Relaxed structures: Hf5TiN6

In Hf5TiN6, one Hf atom in 20 (site 2 of 3) was replaced by Zr or Ta. All runs used one cell of 48 atoms, in which the atoms and the lattice relaxed.

Hf5TiN6 (P-3m1), relaxed in PBE:
{"group": "P-3m1", "cell": {"a": 3.19, "c": 15.56}, "sites": [["Hf", "1b", 0, 0, 0.5], ["Hf", "2d", "1/3", "2/3", 0.1593], ["Hf", "2d", "1/3", "2/3", 0.6695], ["N", "2c", 0, 0, 0.2448], ["N", "2d", "1/3", "2/3", 0.415], ["N", "2d", "1/3", "2/3", 0.9224], ["Ti", "1a", 0, 0, 0]]}

Zr substituting for Hf (site 2 of 3) in Hf5TiN6 (P-3m1), 1 in 20, relaxed in PBE:
{"group": "P3m1", "cell": {"a": 6.382, "c": 15.566}, "sites": [["Hf", "1a", 0, 0, 0.6694], ["Hf", "1b", "1/3", "2/3", 0.5002], ["Hf", "1c", "2/3", "1/3", 0.331], ["Hf", "1c", "2/3", "1/3", 0.8407], ["Hf", "3d", 0.0001, 0.5, 0.6695], ["Hf", "3d", 0.1663, 0.3325, 0.3304], ["Hf", "3d", 0.1665, 0.333, 0.8405], ["Hf", "3d", 0.3329, 0.1665, 0.5001], ["Hf", "3d", 0.5, 0, 0.1592], ["N", "1a", 0, 0, 0.4152], ["N", "1a", 0, 0, 0.9222], ["N", "1b", "1/3", "2/3", 0.2449], ["N", "1b", "1/3", "2/3", 0.7552], ["N", "1c", "2/3", "1/3", 0.0777], ["N", "1c", "2/3", "1/3", 0.585], ["N", "3d", 0.0004, 0.5002, 0.4151], ["N", "3d", 0.1668, 0.3336, 0.585], ["N", "3d", 0.1689, 0.3378, 0.0766], ["N", "3d", 0.3337, 0.1668, 0.7551], ["N", "3d", 0.3374, 0.1687, 0.2458], ["N", "3d", 0.5001, 0.0002, 0.9221], ["Ti", "1b", "1/3", "2/3", 0.9997], ["Ti", "3d", 0.3315, 0.1658, 0.0002], ["Zr", "1a", 0, 0, 0.1594]]}

Ta substituting for Hf (site 2 of 3) in Hf5TiN6 (P-3m1), 1 in 20, relaxed in PBE:
{"group": "P3m1", "cell": {"a": 6.367, "c": 15.559}, "sites": [["Hf", "1a", 0, 0, 0.6696], ["Hf", "1b", "1/3", "2/3", 0.4996], ["Hf", "1c", "2/3", "1/3", 0.3299], ["Hf", "1c", "2/3", "1/3", 0.8417], ["Hf", "3d", 0.0002, 0.5001, 0.6695], ["Hf", "3d", 0.0002, 0.5001, 0.1591], ["Hf", "3d", 0.1656, 0.3311, 0.3294], ["Hf", "3d", 0.1664, 0.3328, 0.8407], ["Hf", "3d", 0.3327, 0.1664, 0.4997], ["N", "1a", 0, 0, 0.4145], ["N", "1a", 0, 0, 0.9226], ["N", "1b", "1/3", "2/3", 0.2446], ["N", "1b", "1/3", "2/3", 0.7555], ["N", "1c", "2/3", "1/3", 0.0777], ["N", "1c", "2/3", "1/3", 0.5848], ["N", "3d", 0, 0.5, 0.4142], ["N", "3d", 0.0001, 0.5, 0.9233], ["N", "3d", 0.1656, 0.3311, 0.0784], ["N", "3d", 0.1669, 0.3337, 0.5848], ["N", "3d", 0.3337, 0.1669, 0.2438], ["N", "3d", 0.3344, 0.1672, 0.7554], ["Ta", "1a", 0, 0, 0.1607], ["Ti", "1b", "1/3", "2/3", 0.9989], ["Ti", "3d", 0.3253, 0.1627, 0.0018]]}
